Computed properties of Zr5CrN6 (C2/m)

This crystal was derived from Ti5CrN6 (C2/m) by replacing Ti by Zr.

Method
We optimised the atoms and lattice with plane-wave PBEsol in our DFT code, keeping the symmetry. We then ran r2SCAN (VASP) on the result. For comparison we relaxed it with the hybrid HSE06 (our DFT code) and the machine-learned potential SevenNet-0.

Computing times, on virtual CPUs of a shared AMD EPYC server
Method | k-points | One run
PBEsol (our DFT code) | 8×8×7 | 2.4 min on 1 CPU
r2SCAN (VASP) | 8×8×7 | not given
HSEsol (our DFT code) | 4×4×4 | 1.9 min on 2 CPUs
HSE06 (our DFT code) | 8×8×7 | 2.9 min on 16 CPUs
SevenNet-0 | n/a | under 1 s on 1 CPU
PBEsol+DMFT (w2dynamics) | 6×8×8 | not given
One run is the wall time to compute the 12-atom cell from scratch, at fixed geometry with those k-points, plus any analysis of its bands, orbitals and charges, which differs between methods. DMFT's k-points and times are for primitive cells, which can have fewer atoms, and one run covers its bands and all the iterations of its loop.

HSE06 tends to make a metal's bands too wide and its moments too large, so a GGA is often nearer to measurement. The density of states is a broadened average over interpolated bands, and can be 20% or more from the value at the Fermi level itself. Bulk Zr5CrN6 was computed with parallel spins. At its relaxed geometry under PBEsol, the lower of two antiparallel starts ends about 40 meV per magnetic atom lower, so the moment, gap and stability given are not the ground state's.

Structure
data_Zr5CrN6
_symmetry_space_group_name_H-M 'C2/m'
_symmetry_Int_Tables_number 12
_cell_length_a 5.506
_cell_length_b 9.542
_cell_length_c 5.493
_cell_angle_alpha 90
_cell_angle_beta 109.7
_cell_angle_gamma 90
loop_
_atom_site_label
_atom_site_fract_x
_atom_site_fract_y
_atom_site_fract_z
N1 0.2393 0 0.7581
N2 0.2412 0.1608 0.2422
Zr1 0 0.5 0.5
Zr2 0 0.3332 0
Zr3 0 0.1641 0.5
Cr1 0 0 0

Properties
Property | Method and value
Formation energy (eV/atom) | PBEsol gives −1.637, HSE06 gives −1.607, SevenNet-0 gives −1.433
Spin moment per atom (μB) | PBEsol gives 0.21, HSE06 gives 0.24, r2SCAN gives 0.23
Volume per atom (Å³) | PBEsol gives 11.32, HSE06 gives 11.44, SevenNet-0 gives 11.91
Bulk modulus (GPa) | SevenNet-0 gives 245
Density of states within 0.4 eV of E_F (states/eV per atom) | PBEsol gives 0.38, HSE06 gives 0.22, r2SCAN gives 0.32

It has no band gap in PBEsol, and the states at the Fermi level are mainly Zr d and Cr d. It has none in HSE06 either. Dynamical mean-field theory (PBEsol+DMFT in w2dynamics; U = 5.7 eV and J = 0.7 eV on Cr d; a static U of 6 eV on N p) describes the paramagnet at 600 K. Such results depend on U and J, and some true Mott insulators stay metals. The paramagnet is a bad metal, in which d electrons of Cr scatter too strongly to form quasiparticles, so it has no mass enhancement. It has unscreened d moments of up to 2.5 μB.

Stability
At 0 K, SevenNet-0 finds no imaginary vibration at the zone centre.